Relaxed structures from a DFT study of B on Hf's site in HfZrO4 (Cmmm)

They can include metastable forms and reference structures, such as a clean host or a free molecule. Learned potentials proposed many of the starting structures, and made any amorphous part.

A periodic cell (1 B, 23 Hf, 96 O and 24 Zr atoms, atomic moments summing to 0.9 μB), relaxed in r2SCAN:
144
Lattice="-13.71 0 0 -6.855 -6.8707 9.7154 -6.855 6.8707 9.7154" pbc="T T T"
Hf -6.831 0 0.005
Zr -10.278 0 1.577
Zr -3.352 0.003 1.596
Hf -13.675 -0.137 3.216
Hf -6.834 0.009 3.237
O -4.72 0.002 3.19
O -15.74 0.121 3.208
O -11.631 0.081 3.21
O -8.899 0.005 3.264
O -17.12 -2.103 4.838
O -10.305 -2.105 4.833
O -13.699 -1.339 4.841
Zr -17.121 0.014 4.839
Zr -10.263 0.01 4.837
Zr -13.71 3.369 4.836
Zr -6.848 -3.41 4.856
O -6.817 -1.303 4.865
O -13.704 1.3 4.875
O -6.824 1.353 4.865
O -10.259 2.123 4.871
O -3.459 2.123 4.872
Zr -6.849 3.458 4.888
O -5.523 -3.471 6.507
Hf -17.137 -3.423 6.477
O -15.06 -3.442 6.477
O -12.368 -3.433 6.478
Hf -10.295 -3.414 6.464
O -8.208 -3.399 6.466
O -15.782 -0.008 6.463
Hf -13.697 0.002 6.475
O -11.62 -0.007 6.469
O -8.928 0.011 6.466
Hf -6.847 0.043 6.485
O -4.76 0.01 6.456
O -15.056 3.433 6.462
O -12.369 3.427 6.462
Hf -17.141 3.461 6.484
Hf -10.287 3.457 6.474
O -8.196 3.539 6.512
O -5.527 3.576 6.533
O -13.681 -5.566 8.086
O -7.116 -5.571 8.137
O -17.115 -4.743 8.078
O -10.31 -4.743 8.075
Zr -13.715 -3.446 8.091
Zr -6.892 -3.439 8.09
O -17.147 -2.105 8.097
O -10.279 -2.102 8.094
O -13.709 -1.332 8.096
O -6.863 -1.302 8.097
Zr -17.131 0.007 8.08
Zr -10.282 0.01 8.087
O -13.707 1.315 8.096
O -6.855 1.403 8.081
O -17.137 2.121 8.086
O -10.288 2.123 8.084
Zr -13.713 3.425 8.092
O -17.122 4.763 8.104
O -10.297 4.77 8.107
O -13.678 5.531 8.109
Zr -6.881 3.648 8.164
O -6.997 5.83 8.379
O -8.833 -6.758 9.583
O -18.365 -6.797 9.74
O -19.23 -3.463 9.702
Hf -17.133 -3.449 9.708
O -15.055 -3.429 9.717
O -12.374 -3.425 9.721
Hf -10.306 -3.43 9.705
O -8.214 -3.42 9.729
O -18.49 0.01 9.696
O -15.791 -0.006 9.706
Hf -13.709 -0.013 9.715
O -11.629 -0.005 9.71
O -8.94 0.011 9.716
Hf -6.862 0.094 9.662
Hf -17.138 3.446 9.715
O -15.055 3.436 9.713
O -12.367 3.433 9.716
Hf -10.291 3.435 9.712
O -8.21 3.407 9.719
O -19.223 3.451 9.711
O -15.733 6.856 9.706
O -11.573 6.862 9.721
O -20.583 -6.128 10.507
O -13.686 -5.541 11.335
O -10.294 -4.759 11.312
O -17.076 -4.747 11.331
Zr -13.718 -3.43 11.347
Zr -20.561 -3.278 11.289
O -17.164 -2.116 11.33
O -10.282 -2.114 11.338
O -20.564 -1.319 11.317
O -13.712 -1.317 11.347
Zr -17.148 -0.003 11.312
Zr -10.291 0 11.338
O -20.573 1.266 11.342
O -13.712 1.324 11.331
O -17.131 2.106 11.318
O -10.309 2.11 11.325
Zr -20.561 3.39 11.349
Zr -13.713 3.438 11.335
O -10.226 4.764 11.336
O -13.686 5.551 11.345
O -17.138 4.746 11.352
O -20.641 5.292 11.69
O -19.234 -3.552 12.887
O -21.898 -3.537 12.889
Hf -17.129 -3.453 12.945
Hf -10.289 -3.449 12.946
O -18.496 -0.004 12.933
O -15.797 0.004 12.935
O -15.052 -3.417 12.976
O -12.365 -3.421 12.966
O -22.657 -0.003 12.962
Hf -20.577 0.022 12.983
Hf -13.714 0.017 12.956
O -11.639 0.007 12.959
O -21.934 3.267 13.007
O -19.199 3.301 12.996
Hf -17.142 3.414 12.951
O -15.049 3.427 12.962
O -12.364 3.431 12.955
Hf -10.271 3.414 12.955
O -17.178 -2.117 14.549
O -20.569 -1.365 14.546
Zr -17.144 -0.001 14.541
O -23.976 -2.115 14.554
O -13.726 -1.3 14.583
Zr -24.003 0.002 14.593
O -20.562 1.285 14.602
O -13.729 1.332 14.609
O -17.113 2.107 14.589
O -10.326 2.11 14.591
Zr -20.567 3.394 14.568
Hf -20.605 -0.051 16.198
O -22.654 -0.012 16.182
O -18.503 -0.01 16.157
O -15.82 -0.048 16.164
Hf -13.73 0.011 16.199
O -11.666 -0.014 16.214
Zr -17.196 0.016 17.747
Zr -24.041 0.013 17.865
B -14.263 0.248 18.9

A periodic cell (1 B, 23 Hf, 96 O and 24 Zr atoms, charge +2, atomic moments summing to 0.9 μB), relaxed in r2SCAN:
144
Lattice="-13.71 0 0 -6.855 -6.8707 9.7154 -6.855 6.8707 9.7154" pbc="T T T"
Hf -6.778 0.001 0.002
Zr -3.236 -0.013 1.583
Zr -10.097 0.002 1.713
O -11.602 0.049 3.201
Hf -6.736 -0.004 3.234
O -4.668 -0.015 3.158
O -15.691 0.122 3.24
O -8.868 -0.001 3.289
Hf -13.637 -0.2 3.374
Zr -6.844 -3.422 4.848
O -10.292 -2.102 4.846
Zr -17.109 0.009 4.844
Zr -13.701 3.38 4.846
O -17.121 -2.11 4.853
O -13.678 -1.373 4.925
O -6.793 -1.317 4.853
Zr -10.279 0.008 4.897
O -13.671 1.289 4.893
O -6.792 1.321 4.854
O -10.272 2.113 4.862
O -3.443 2.117 4.871
Zr -6.839 3.425 4.861
O -15.062 -3.47 6.492
O -12.357 -3.456 6.491
O -5.522 -3.487 6.505
Hf -17.142 -3.432 6.471
Hf -10.283 -3.427 6.468
O -8.195 -3.426 6.468
O -15.772 -0.006 6.468
Hf -13.699 0.02 6.539
O -11.612 -0.01 6.491
O -8.915 0.001 6.469
Hf -6.83 -0.005 6.472
O -4.748 0 6.457
Hf -17.139 3.447 6.471
O -15.05 3.442 6.465
O -12.365 3.44 6.468
Hf -10.28 3.45 6.471
O -8.192 3.492 6.471
O -5.516 3.542 6.501
O -13.688 -5.584 8.084
O -7.052 -5.635 8.092
O -17.161 -4.783 8.102
O -10.27 -4.762 8.08
Zr -13.706 -3.455 8.098
Zr -6.884 -3.452 8.1
O -17.151 -2.121 8.097
O -10.255 -2.116 8.098
O -13.703 -1.338 8.108
O -6.847 -1.318 8.117
Zr -17.123 0.001 8.081
Zr -10.26 0.001 8.106
O -13.701 1.32 8.118
O -6.839 1.389 8.052
O -17.137 2.124 8.085
O -10.279 2.117 8.081
Zr -13.708 3.427 8.099
Zr -6.876 3.543 8.119
O -17.149 4.785 8.109
O -10.266 4.768 8.099
O -13.69 5.535 8.115
O -6.994 5.736 8.196
O -19.238 -3.512 9.734
O -15.056 -3.454 9.715
O -12.358 -3.456 9.72
Hf -17.133 -3.441 9.711
Hf -10.288 -3.446 9.707
O -18.481 0.024 9.694
O -15.787 -0.01 9.706
Hf -13.703 -0.021 9.725
O -11.618 -0.012 9.709
O -8.915 0.021 9.71
Hf -6.839 0.135 9.664
Hf -17.142 3.435 9.712
O -15.058 3.446 9.71
O -12.36 3.447 9.715
Hf -10.282 3.428 9.708
O -8.2 3.415 9.703
O -19.229 3.486 9.707
O -11.526 6.862 9.723
O -18.678 -6.8 9.801
O -8.185 -3.475 9.755
O -19.955 -6.561 10.147
O -13.699 -5.562 11.329
O -17.103 -4.78 11.32
O -10.246 -4.783 11.309
Zr -13.709 -3.444 11.337
Zr -20.555 -3.177 11.315
O -17.171 -2.122 11.327
O -10.254 -2.124 11.332
O -13.707 -1.335 11.331
O -20.553 -1.244 11.313
Zr -17.14 0.004 11.308
Zr -10.269 -0.001 11.31
O -20.56 1.332 11.337
O -13.707 1.322 11.32
O -17.137 2.12 11.324
O -10.292 2.11 11.327
Zr -13.711 3.435 11.33
Zr -20.575 3.477 11.343
O -17.151 4.782 11.328
O -10.196 4.764 11.33
O -13.702 5.555 11.33
O -20.679 5.438 11.591
O -21.88 -3.525 12.893
O -19.232 -3.538 12.888
O -12.351 -3.451 12.943
Hf -10.275 -3.462 12.937
Hf -17.131 -3.449 12.948
O -22.641 0.009 12.949
O -18.489 0.01 12.929
O -15.791 -0.004 12.927
Hf -13.716 0.002 12.916
O -11.627 -0.005 12.929
O -12.358 3.444 12.945
O -15.052 -3.444 12.957
Hf -20.561 0.07 12.973
O -21.916 3.337 13.007
O -19.213 3.387 12.985
Hf -17.144 3.428 12.953
O -15.052 3.444 12.956
Hf -10.271 3.42 12.951
O -23.963 -2.117 14.545
O -17.171 -2.119 14.542
O -20.552 -1.351 14.533
O -13.699 -1.323 14.536
Zr -17.13 -0.003 14.529
Zr -10.306 -0.007 14.519
O -13.702 1.327 14.548
O -20.546 1.285 14.617
O -17.129 2.111 14.569
O -10.304 2.101 14.58
Zr -20.562 3.354 14.59
O -15.789 -0.029 16.132
Hf -13.694 0.001 16.097
Hf -20.526 -0.075 16.196
O -22.635 -0.02 16.175
O -18.467 -0.02 16.182
O -11.626 -0.015 16.19
Zr -23.9 -0.001 17.715
Zr -17.123 0.006 17.748
B -14.199 0.065 18.685
O -15.519 0.066 19.297
O -22.667 -0.007 19.411

A periodic cell (1 B, 11 Hf, 48 O and 12 Zr atoms, charge -1), relaxed in r2SCAN:
72
Lattice="6.855 -6.8707 0 -6.855 -6.8707 0 0 0 -9.7154" pbc="T T T"
O -4.638 -6.871 -9.701
Hf 0.023 -6.87 -9.679
O 2.16 -6.87 -9.697
Zr -0.007 -10.356 -8.083
O -3.43 -8.999 -8.081
O 3.488 -8.975 -8.114
O 0.031 -8.176 -8.087
Zr -3.445 -6.87 -8.139
Zr 3.558 -6.87 -8.122
O 0.031 -5.565 -8.088
O 3.488 -4.766 -8.114
O -3.43 -4.742 -8.082
Zr -0.007 -3.386 -8.083
O -0.042 -12.289 -7.904
O -0.041 -1.452 -7.9
Hf -6.798 -6.868 -6.617
O 2.152 -6.87 -6.567
Hf -3.42 -10.308 -6.472
O 1.365 -10.243 -6.453
O -4.731 -6.87 -6.466
Hf 0.03 -6.87 -6.492
O 4.8 -6.87 -6.467
O 1.365 -3.499 -6.453
Hf -3.42 -3.433 -6.473
O -1.353 -10.235 -6.426
O -2.033 -6.87 -6.444
O -1.353 -3.506 -6.426
Zr 0.015 -10.288 -4.856
Zr -3.385 -6.87 -4.869
Zr 3.45 -6.87 -4.905
Zr 0.015 -3.453 -4.857
O -0.001 -12.393 -4.85
O -3.445 -8.986 -4.849
O 3.42 -8.982 -4.844
O 0.046 -8.188 -4.833
O 0.046 -5.553 -4.833
O -3.445 -4.755 -4.849
O 3.42 -4.759 -4.844
O -0.001 -1.348 -4.85
Hf -6.826 -6.87 -3.39
O 2.064 -6.87 -3.295
O 4.748 -6.87 -3.266
O 1.335 -10.379 -3.189
Hf -3.433 -10.299 -3.233
O -1.349 -10.308 -3.225
O -4.788 -6.87 -3.232
O -2.069 -6.871 -3.246
Hf -0.042 -6.87 -3.227
Hf -3.433 -3.442 -3.233
O -1.35 -3.433 -3.226
O 1.335 -3.362 -3.189
Zr 3.306 -6.87 -1.706
Zr -0.034 -10.327 -1.589
O -3.403 -8.989 -1.625
O 3.399 -8.979 -1.619
O 0.044 -8.217 -1.612
Zr -3.479 -6.87 -1.565
O 0.044 -5.523 -1.612
O -3.402 -4.752 -1.625
O 3.399 -4.761 -1.619
Zr -0.034 -3.413 -1.59
O -0.243 -12.569 -1.534
O -0.242 -1.171 -1.536
B 6.097 -6.87 -0.947
O 4.925 -6.87 -0.192
Hf -3.441 -10.288 -0.001
O -1.36 -10.27 -0.001
O 1.339 -10.334 -0.015
O -2.015 -6.87 -0.008
Hf -3.441 -3.452 -0.001
O -1.36 -3.469 -0.001
O 1.338 -3.407 -0.016

A periodic cell (1 B, 11 Hf, 48 O and 12 Zr atoms, charge +3), relaxed in r2SCAN:
72
Lattice="6.855 -6.8707 0 -6.855 -6.8707 0 0 0 -9.7154" pbc="T T T"
O -1.35 -10.248 -9.712
O -2.081 -6.863 -9.714
B -0.608 -0.758 -9.703
O 0.406 -13.034 -9.641
O -0.005 -12.371 -8.551
O -0.154 -1.283 -8.417
Zr 0.005 -10.151 -8.123
O -3.439 -8.96 -8.126
O 3.418 -9.021 -8.092
O -0.004 -8.133 -8.111
Zr 3.488 -6.906 -8.094
O -0.018 -5.542 -8.075
O -3.462 -4.832 -8.124
O 3.456 -4.788 -8.109
Zr -0.009 -3.439 -8.117
Zr -3.162 -6.893 -7.968
O -4.774 -6.906 -6.59
O -1.333 -10.374 -6.511
O 1.328 -10.384 -6.516
Hf 0.106 -6.866 -6.451
O 2.153 -6.896 -6.494
O 4.855 -6.873 -6.489
Hf -3.439 -3.466 -6.485
Hf 3.427 -3.46 -6.49
O -1.342 -3.405 -6.472
O 1.331 -3.345 -6.51
O -2.034 -6.882 -6.38
Hf 0.023 -0.141 -6.388
Zr 0.008 -10.368 -4.871
O -3.428 -8.994 -4.871
O 3.413 -9.008 -4.874
O 0.071 -8.226 -4.881
Zr -3.578 -6.898 -4.864
Zr 3.493 -6.898 -4.859
O 0.101 -5.556 -4.858
O -3.462 -4.805 -4.862
O 3.395 -4.775 -4.864
Zr 0.001 -3.484 -4.852
O 0.075 -12.527 -4.838
O 0.064 -1.329 -4.818
O -2.027 -6.887 -3.364
O -1.342 -10.348 -3.251
Hf 0.106 -6.914 -3.281
O 1.326 -10.334 -3.234
O 2.153 -6.905 -3.232
O 4.848 -6.9 -3.233
Hf -3.447 -3.455 -3.248
Hf 3.421 -3.452 -3.243
O -1.348 -3.417 -3.247
O 1.334 -3.36 -3.205
O -4.745 -6.931 -3.131
Hf 0.033 -0.045 -3.091
Zr -3.137 -6.894 -1.76
O -0.02 -5.55 -1.664
Zr -0.021 -10.211 -1.61
O -3.429 -8.96 -1.6
O 3.427 -9.019 -1.635
O -0.029 -8.137 -1.617
Zr 3.485 -6.904 -1.631
O -3.456 -4.83 -1.615
O 3.468 -4.785 -1.623
Zr -0.018 -3.464 -1.611
O -0.018 -12.372 -1.506
O -0.13 -1.262 -1.276
O 1.335 -10.242 -0.02
O 4.908 -7.124 -0.003
O 2.144 -6.853 -0.004
Hf 0.077 -6.784 -0.013
Hf -3.446 -3.467 -0.011
O -1.366 -3.508 -0.008
O 1.339 -3.504 -0.01
Hf 3.422 -3.459 -0.006

A periodic cell (12 Hf, 48 O and 12 Zr atoms), relaxed in HSE06:
72
Lattice="6.855 -6.8707 0 -6.855 -6.8707 0 0 0 -9.7154" pbc="T T T"
O 0 -12.412 -8.096
Zr 0 -10.306 -8.096
O -3.427 -8.977 -8.096
O 3.427 -8.977 -8.096
O 0 -8.2 -8.096
Zr -3.427 -6.871 -8.096
Zr 3.428 -6.871 -8.096
O 0 -5.541 -8.096
O -3.427 -4.765 -8.096
O 3.427 -4.765 -8.096
Zr 0 -3.435 -8.096
O 0 -1.33 -8.096
O -1.334 -10.306 -6.477
O 1.334 -10.306 -6.477
O -4.761 -6.871 -6.477
O -2.094 -6.871 -6.477
Hf 0 -6.871 -6.477
O 2.094 -6.871 -6.477
O 4.761 -6.871 -6.477
Hf -3.427 -3.435 -6.477
O -1.334 -3.435 -6.477
O 1.334 -3.435 -6.477
Hf 3.427 -3.435 -6.477
Hf 0 0 -6.477
O 0 -12.412 -4.858
Zr 0 -10.306 -4.858
O -3.427 -8.977 -4.858
O 3.427 -8.977 -4.858
O 0 -8.2 -4.858
Zr -3.427 -6.871 -4.858
Zr 3.428 -6.871 -4.858
O 0 -5.541 -4.858
O -3.427 -4.765 -4.858
O 3.427 -4.765 -4.858
Zr 0 -3.435 -4.858
O 0 -1.33 -4.858
O -1.334 -10.306 -3.238
O 1.334 -10.306 -3.238
O -4.761 -6.871 -3.238
O -2.094 -6.871 -3.238
Hf 0 -6.871 -3.238
O 2.094 -6.871 -3.238
O 4.761 -6.871 -3.238
Hf -3.427 -3.435 -3.238
O -1.334 -3.435 -3.238
O 1.334 -3.435 -3.238
Hf 3.427 -3.435 -3.238
Hf 0 0 -3.238
O 0 -12.412 -1.619
Zr 0 -10.306 -1.619
O -3.427 -8.977 -1.619
O 3.427 -8.977 -1.619
O 0 -8.2 -1.619
Zr -3.427 -6.871 -1.619
Zr 3.428 -6.871 -1.619
O 0 -5.541 -1.619
O -3.427 -4.765 -1.619
O 3.427 -4.765 -1.619
Zr 0 -3.435 -1.619
O 0 -1.33 -1.619
O -1.334 -10.306 0
O 1.334 -10.306 0
O -4.761 -6.871 0
O -2.094 -6.871 0
Hf 0 -6.871 0
O 2.094 -6.871 0
O 4.761 -6.871 0
Hf -3.427 -3.435 0
O -1.334 -3.435 0
O 1.334 -3.435 0
Hf 3.427 -3.435 0
Hf 0 0 0

A periodic cell (1 B, 11 Hf, 48 O and 12 Zr atoms, charge +3), relaxed in HSE06:
72
Lattice="6.855 -6.8707 0 -6.855 -6.8707 0 0 0 -9.7154" pbc="T T T"
O -1.296 -10.359 -9.653
Hf -3.411 -10.305 -9.696
O -2.131 -6.837 -9.714
O 2.132 -6.837 -9.701
Hf -3.414 -3.422 -9.696
O 1.341 -3.423 -9.682
O 1.331 -10.312 -9.648
O 4.955 -7.024 -9.471
O 6.283 -6.918 -9.066
O -0.197 -1.118 -8.187
Zr 0.008 -10.021 -8.075
O 3.365 -8.962 -8.063
O -3.416 -8.949 -8.098
O 0.015 -8.087 -8.088
Zr -3.507 -6.856 -8.128
O -0.002 -5.495 -8.071
O -3.421 -4.765 -8.093
O 3.402 -4.762 -8.069
Zr -0.019 -3.482 -8.111
Zr 3.297 -6.859 -7.991
O 1.309 -10.373 -6.494
Hf -3.431 -10.283 -6.465
O -1.316 -10.337 -6.506
Hf 3.426 -10.298 -6.463
O -4.859 -6.844 -6.522
O -2.149 -6.849 -6.532
O 4.76 -6.824 -6.456
O -1.319 -3.355 -6.467
O 1.304 -3.284 -6.485
Hf -0.078 -6.81 -6.415
O 2.048 -6.847 -6.403
Hf -0.046 -0.145 -6.277
O -0.016 -12.431 -4.872
O -0.025 -8.194 -4.853
Zr -3.462 -6.853 -4.879
Zr 0.001 -10.296 -4.84
O -3.38 -8.959 -4.841
O 3.4 -8.955 -4.843
Zr 3.436 -6.853 -4.829
O -0.017 -5.528 -4.819
O -3.389 -4.754 -4.845
O 3.397 -4.751 -4.849
Zr 0.005 -3.47 -4.82
O -0.012 -1.321 -4.75
O -2.091 -6.864 -3.264
O -4.758 -6.828 -3.269
Hf -0.007 -13.641 -3.194
O -1.292 -10.411 -3.185
Hf -3.402 -10.297 -3.219
O 1.328 -10.343 -3.212
Hf -0.009 -6.891 -3.211
O 2.108 -6.865 -3.183
O 4.785 -6.843 -3.194
Hf -3.411 -3.425 -3.221
O 1.35 -3.405 -3.219
O -1.305 -3.34 -3.193
Zr -3.38 -6.857 -1.681
Zr 0.041 -10.326 -1.56
O -3.394 -8.967 -1.603
O 3.427 -8.952 -1.592
O -0.002 -8.199 -1.57
Zr 3.397 -6.866 -1.64
O 0.005 -5.498 -1.631
O -3.419 -4.753 -1.603
O 3.467 -4.777 -1.583
Zr 0.05 -3.344 -1.593
O 0.248 -1.16 -1.496
O 0.199 -12.565 -1.423
B -6.215 -6.883 -0.732
O -4.959 -6.861 -0.102
Hf -0.024 -6.764 -0.037
O -1.317 -3.396 -0.002

A periodic cell (1 B, 11 Hf, 48 O and 12 Zr atoms, charge +2, net moment 1 μB), relaxed in HSE06:
72
Lattice="6.855 -6.8707 0 -6.855 -6.8707 0 0 0 -9.7154" pbc="T T T"
O 1.286 -10.354 -9.667
O -1.351 -10.31 -9.653
Hf 3.405 -10.307 -9.697
O 2.179 -6.838 -9.709
O -1.367 -3.475 -9.698
O 1.299 -3.409 -9.689
Hf 3.384 -3.43 -9.695
O -5.043 -6.776 -9.588
O -6.266 -6.536 -9.247
Zr -0.024 -10.027 -8.087
O 3.458 -8.964 -8.08
O -3.45 -8.943 -8.08
O -0.01 -8.102 -8.089
Zr 3.579 -6.867 -8.122
O -0.014 -5.55 -8.073
O -3.438 -4.78 -8.089
O 3.438 -4.767 -8.101
Zr -3.245 -6.855 -7.991
Zr -0.042 -3.404 -8.047
O -0.148 -1.472 -7.824
O -1.332 -10.358 -6.503
O 1.296 -10.374 -6.521
O 2.171 -6.854 -6.545
O -4.752 -6.822 -6.506
O 4.842 -6.743 -6.483
Hf 3.394 -3.452 -6.463
Hf -3.436 -3.448 -6.453
O -2.051 -6.845 -6.408
Hf 0.107 -6.785 -6.428
O -1.37 -3.545 -6.382
O 1.323 -3.494 -6.421
Hf 0.045 -0.198 -6.391
O -3.44 -8.953 -4.866
O 3.389 -8.965 -4.862
O 0.052 -8.209 -4.875
Zr 3.463 -6.851 -4.885
O 0.022 -12.424 -4.823
Zr -0.016 -10.336 -4.846
Zr -3.48 -6.856 -4.847
O 0.062 -5.564 -4.783
O -3.475 -4.764 -4.814
O 3.399 -4.748 -4.819
Zr -0.019 -3.503 -4.805
O 0.016 -1.354 -4.811
O 4.771 -6.891 -3.283
Hf 0.016 -13.7 -3.239
Hf -3.461 -10.267 -3.224
O -1.354 -10.276 -3.224
O 1.291 -10.341 -3.184
Hf 3.394 -10.273 -3.219
O -4.76 -6.878 -3.2
O -2.078 -6.876 -3.243
Hf 0.055 -6.947 -3.217
O 2.123 -6.879 -3.238
O -1.36 -3.395 -3.193
O 1.299 -3.33 -3.167
Zr -3.308 -6.855 -1.701
Zr 3.449 -6.848 -1.671
O -0.24 -12.499 -1.56
Zr -0.059 -10.323 -1.581
O 3.409 -8.96 -1.585
O -3.45 -8.931 -1.571
O -0.004 -8.198 -1.553
O 0.008 -5.502 -1.644
O -3.483 -4.777 -1.596
O 3.42 -4.74 -1.618
Zr -0.049 -3.328 -1.556
O -0.17 -1.117 -1.448
B 6.328 -6.795 -0.697
O 5.017 -6.791 -0.098
O -2.123 -6.84 0
Hf 0.074 -6.73 -0.023

A periodic cell (1 B, 11 Hf, 48 O and 12 Zr atoms, charge +1), relaxed in HSE06:
72
Lattice="6.855 -6.8707 0 -6.855 -6.8707 0 0 0 -9.7154" pbc="T T T"
O -1.337 -10.321 -9.659
O 1.306 -10.321 -9.685
Hf 3.417 -10.311 -9.7
O 2.178 -6.843 -9.709
O -1.355 -3.474 -9.707
O 1.312 -3.411 -9.684
Hf 3.4 -3.428 -9.696
O -4.91 -6.761 -9.62
O -6.278 -6.474 -9.229
Zr -0.001 -10.054 -8.101
O -3.431 -8.965 -8.068
O 3.467 -8.963 -8.079
O -0.005 -8.13 -8.088
Zr 3.596 -6.87 -8.141
O -0.024 -5.564 -8.078
O -3.42 -4.763 -8.085
O 3.439 -4.77 -8.108
Zr -0.029 -3.433 -8.051
Zr -3.35 -6.858 -8.038
O -0.252 -1.544 -7.747
O -1.318 -10.377 -6.515
O 1.309 -10.382 -6.525
O 2.148 -6.858 -6.545
O -4.768 -6.828 -6.492
O 4.82 -6.717 -6.482
Hf -3.415 -3.458 -6.457
Hf 3.413 -3.463 -6.466
O -2.078 -6.845 -6.432
Hf 0.065 -6.799 -6.432
O -1.362 -3.603 -6.365
O 1.338 -3.509 -6.424
Hf 0.039 -0.182 -6.439
Zr -0.003 -10.347 -4.857
O -3.427 -8.958 -4.872
O 3.398 -8.961 -4.877
O 0.023 -8.209 -4.869
Zr 3.42 -6.846 -4.891
O 0.004 -12.423 -4.828
Zr -3.439 -6.853 -4.831
O 0.049 -5.566 -4.781
O -3.47 -4.759 -4.806
O 3.398 -4.746 -4.809
Zr -0.004 -3.491 -4.806
O 0.006 -1.35 -4.846
Hf -0.015 -13.716 -3.251
O 4.751 -6.908 -3.289
Hf -3.447 -10.255 -3.219
O -1.344 -10.269 -3.233
O 1.303 -10.326 -3.197
Hf 3.408 -10.26 -3.219
O -4.787 -6.885 -3.214
O -2.121 -6.869 -3.195
Hf -0.001 -6.932 -3.196
O 2.106 -6.881 -3.227
O -1.346 -3.37 -3.191
O 1.312 -3.322 -3.166
Zr 3.454 -6.841 -1.667
O -0.229 -12.481 -1.606
Zr -0.043 -10.349 -1.592
O -3.448 -8.938 -1.573
O 3.429 -8.95 -1.581
O -0.004 -8.204 -1.555
Zr -3.459 -6.84 -1.617
O 0.014 -5.499 -1.632
O -3.465 -4.749 -1.619
O 3.43 -4.739 -1.622
Zr -0.031 -3.29 -1.552
O -0.125 -1.109 -1.437
B 6.433 -6.757 -0.613
O 5.039 -6.771 -0.083
O -2.137 -6.849 0
Hf 0.048 -6.75 -0.032

A periodic cell (1 B, 11 Hf, 48 O and 12 Zr atoms, net moment 1 μB), relaxed in HSE06:
72
Lattice="6.855 -6.8707 0 -6.855 -6.8707 0 0 0 -9.7154" pbc="T T T"
O -1.337 -10.288 -9.681
O 1.32 -10.339 -9.7
O -2.015 -6.873 -9.71
O -4.611 -6.814 -9.689
Hf -3.431 -3.451 -9.709
O -1.339 -3.458 -9.69
O 1.326 -3.413 -9.696
Hf 3.411 -3.428 -9.709
O -0.038 -13.03 -8.943
Zr 0.004 -10.108 -8.118
O -3.413 -8.997 -8.061
O 3.463 -8.974 -8.084
O 0.035 -8.175 -8.081
Zr -3.428 -6.877 -8.133
Zr 3.492 -6.875 -8.128
O 0.03 -5.581 -8.071
O -3.383 -4.757 -8.093
O 3.43 -4.777 -8.118
Zr 0.001 -3.468 -8.047
O -0.059 -1.577 -7.728
O -1.305 -10.405 -6.518
O 1.321 -10.413 -6.529
O 2.143 -6.867 -6.531
O -4.769 -6.795 -6.491
O 4.815 -6.764 -6.516
Hf -3.402 -3.476 -6.467
Hf 3.423 -3.476 -6.47
Hf 0.038 -0.144 -6.479
O -2.055 -6.861 -6.425
Hf 0.014 -6.829 -6.428
O -1.345 -3.578 -6.375
O 1.36 -3.551 -6.4
Zr 0.012 -10.352 -4.862
O -3.429 -8.975 -4.885
O 3.412 -8.973 -4.885
O 0.041 -8.23 -4.871
Zr 3.444 -6.864 -4.894
O -0.006 -12.425 -4.787
Zr -3.405 -6.863 -4.847
O 0.043 -5.548 -4.797
O -3.445 -4.76 -4.812
O 3.432 -4.766 -4.812
Zr 0.012 -3.463 -4.808
O 0.002 -1.33 -4.849
O -2.078 -6.881 -3.257
O 2.099 -6.879 -3.28
O 4.753 -6.928 -3.276
Hf 0.005 -13.726 -3.222
O 1.318 -10.352 -3.2
Hf -3.437 -10.262 -3.229
O -1.333 -10.277 -3.241
Hf 3.426 -10.274 -3.224
O -4.78 -6.894 -3.208
Hf -0.024 -6.896 -3.212
O -1.327 -3.337 -3.18
O 1.315 -3.288 -3.156
Zr 3.39 -6.851 -1.689
O -0.267 -12.461 -1.566
Zr -0.034 -10.324 -1.607
O -3.397 -8.97 -1.597
O 3.408 -8.961 -1.595
O 0.029 -8.205 -1.584
Zr -3.465 -6.854 -1.556
O 0.03 -5.494 -1.638
O -3.405 -4.741 -1.632
O 3.406 -4.745 -1.639
Zr -0.029 -3.222 -1.531
O -0.148 -1.058 -1.326
B 6.282 -6.647 -0.546
O 4.869 -6.773 -0.139
O 2.155 -6.869 -0.006
Hf 0.028 -6.762 -0.037

A periodic cell (1 B, 11 Hf, 48 O and 12 Zr atoms, charge -1), relaxed in HSE06:
72
Lattice="6.855 -6.8707 0 -6.855 -6.8707 0 0 0 -9.7154" pbc="T T T"
O -0.22 -12.451 -8.469
Zr 0.002 -10.27 -8.11
O -3.418 -8.989 -8.065
O 3.485 -8.963 -8.093
O 0.032 -8.228 -8.092
Zr -3.458 -6.874 -8.146
Zr 3.434 -6.861 -8.064
O 0.047 -5.588 -8.091
O -3.402 -4.754 -8.109
O 3.435 -4.765 -8.115
Zr 0.007 -3.409 -8.097
O -0.004 -1.488 -7.821
O -1.312 -10.351 -6.487
O 1.339 -10.4 -6.524
Hf -0.016 -6.874 -6.464
O 2.126 -6.879 -6.487
O -4.768 -6.801 -6.5
O 4.769 -6.836 -6.478
Hf -3.395 -3.463 -6.48
Hf 3.428 -3.457 -6.476
Hf 0.009 -0.033 -6.549
O -2.075 -6.887 -6.44
O -1.339 -3.542 -6.44
O 1.367 -3.527 -6.448
O -0.002 -12.417 -4.857
Zr 0.021 -10.384 -4.858
O -3.447 -8.986 -4.858
O 3.432 -8.986 -4.858
O 0.055 -8.242 -4.858
Zr -3.43 -6.872 -4.858
Zr 3.453 -6.877 -4.858
O 0.038 -5.574 -4.859
O -3.449 -4.769 -4.858
O 3.47 -4.784 -4.858
Zr 0.025 -3.421 -4.858
O 0.004 -1.308 -4.858
O -2.074 -6.886 -3.275
Hf -0.017 -6.871 -3.253
O -1.339 -3.544 -3.276
O 1.367 -3.529 -3.268
O -1.313 -10.352 -3.229
O 1.339 -10.401 -3.193
O 2.125 -6.878 -3.229
O -4.767 -6.8 -3.215
O 4.769 -6.836 -3.238
Hf -3.394 -3.464 -3.236
Hf 3.428 -3.458 -3.24
Hf 0.009 -0.026 -3.159
O -0.004 -1.489 -1.897
O -3.418 -8.989 -1.651
Zr 3.432 -6.861 -1.653
Zr 0.003 -10.266 -1.607
O 3.484 -8.963 -1.624
O 0.032 -8.227 -1.625
Zr -3.458 -6.874 -1.57
O 0.047 -5.587 -1.625
O -3.402 -4.754 -1.607
O 3.435 -4.765 -1.601
Zr 0.008 -3.409 -1.619
O -0.22 -12.454 -1.251
B -0.747 -12.839 -0.002
Hf -3.448 -10.267 -0.001
O 1.35 -10.272 -0.001
O -1.349 -10.229 -0.002
O -4.61 -6.902 -0.001
O -2.019 -6.888 0
Hf 0.026 -6.851 0.001
O 2.17 -6.914 0
O 4.9 -6.673 -0.001
O -1.324 -3.465 0
Hf -3.404 -3.435 0
O 1.344 -3.446 0
